Crystal record: CdSn5Se6 (Pmm2)

CdSn5Se6 was modelled from CdSn5O6 (Pm; itself made from SnO by substitution) by replacing O by Se.

Structure relaxed by rVV10 in a DFT program.

Computing times, on virtual CPUs of a shared Intel Xeon (Granite Rapids) server
Method | k-points | One run
rVV10 | 4×6×2 | 4.7 min on 1 CPU
One run is the wall time to compute the 12-atom cell from scratch, at fixed geometry with those k-points, plus any analysis of its bands, orbitals and charges, which differs between methods.

An atom moved by 1.1 Å as the cell relaxed, so its bonds may not be those that it was built with. The cell's proportions changed by 24% as it relaxed. The geometry comes from the rVV10 functional, which tends to make lattice constants too large, by up to about 3%.

The crystal is orthorhombic (Pmm2). Its primitive cell in POSCAR format:
CdSn5Se6
1.0
6.1342 0 -0.0262
0 4.2682 0
0.0546 0 12.8035
Se Cd Sn
6 1 5
Direct
0.759 0 0.2083
0.2628 0.5 0.0409
0.7659 0 0.5549
0.2628 0.5 0.3758
0.7659 0 0.8618
0.2571 0.5 0.7083
0.7238 0.5 0.7083
0.2433 0 0.2083
0.7407 0.5 0.0383
0.2391 0 0.5452
0.7407 0.5 0.3783
0.2391 0 0.8715

Cd has 6 Se at 2.86 to 3.27 Å; Sn has 6 Se at 2.91 to 3.23 Å.

Formation energy (eV/atom): rVV10 gives −0.468
Volume per atom (Å³): rVV10 gives 27.94

It has no band gap in rVV10.